Crystal record: Fe6Co3Pt2Ni (P4mm)

The starting structure is that of CoFe (Pm-3m), with 1/3 of the Co replaced by Pt and 1/6 of the Co replaced by Ni in one ordered arrangement.

Method
We optimised the atoms and lattice with plane-wave PBEsol in our DFT code, keeping the symmetry. For comparison we relaxed it with the machine-learned potential SevenNet-0 and r2SCAN (our DFT code).

Computing times, on virtual CPUs of a shared AMD EPYC server
Method | k-points | One run
PBEsol (our DFT code) | 11×11×2 | 2.5 min on 1 CPU
r2SCAN (our DFT code) | 11×11×2 | 1.7 min on 2 CPUs
MS-B86bl (VASP) | 11×11×2 | not given
SevenNet-0 | n/a | under 1 s on 1 CPU
One run is the wall time to compute the 12-atom cell from scratch, at fixed geometry with those k-points, plus any analysis of its bands, orbitals and charges, which differs between methods.

The density of states is a broadened average over interpolated bands, and can be 20% or more from the value at the Fermi level itself. Bulk Fe6Co3Pt2Ni was computed with parallel spins. At its relaxed geometry under PBEsol, the lower of two antiparallel starts ends within 15 meV per magnetic atom, so the true order is left open.

Structure
data_Fe6Co3Pt2Ni
_symmetry_space_group_name_H-M 'P4mm'
_symmetry_Int_Tables_number 99
_cell_length_a 2.687
_cell_length_b 2.687
_cell_length_c 19.593
_cell_angle_alpha 90
_cell_angle_beta 90
_cell_angle_gamma 90
loop_
_atom_site_label
_atom_site_fract_x
_atom_site_fract_y
_atom_site_fract_z
Fe1 0 0 0.0105
Fe2 0 0 0.1626
Fe3 0 0 0.3242
Fe4 0 0 0.4778
Fe5 0 0 0.6675
Fe6 0 0 0.8572
Co1 0.5 0.5 0.085
Co2 0.5 0.5 0.3993
Co3 0.5 0.5 0.9371
Ni1 0.5 0.5 0.2438
Pt1 0.5 0.5 0.5726
Pt2 0.5 0.5 0.7624

Properties
Property | PBEsol | SevenNet-0 | r2SCAN
Formation energy (eV/atom) | −0.048 | −0.106 | −0.203
Bulk modulus (GPa) | 219 | 130 | 200
Density of states within 0.4 eV of E_F (states/eV per atom) | 0.92 | n/a | 0.66
Shear modulus (GPa) | 93 | 59 | 80

Stability
At 0 K, PBEsol finds no imaginary vibration at the zone centre.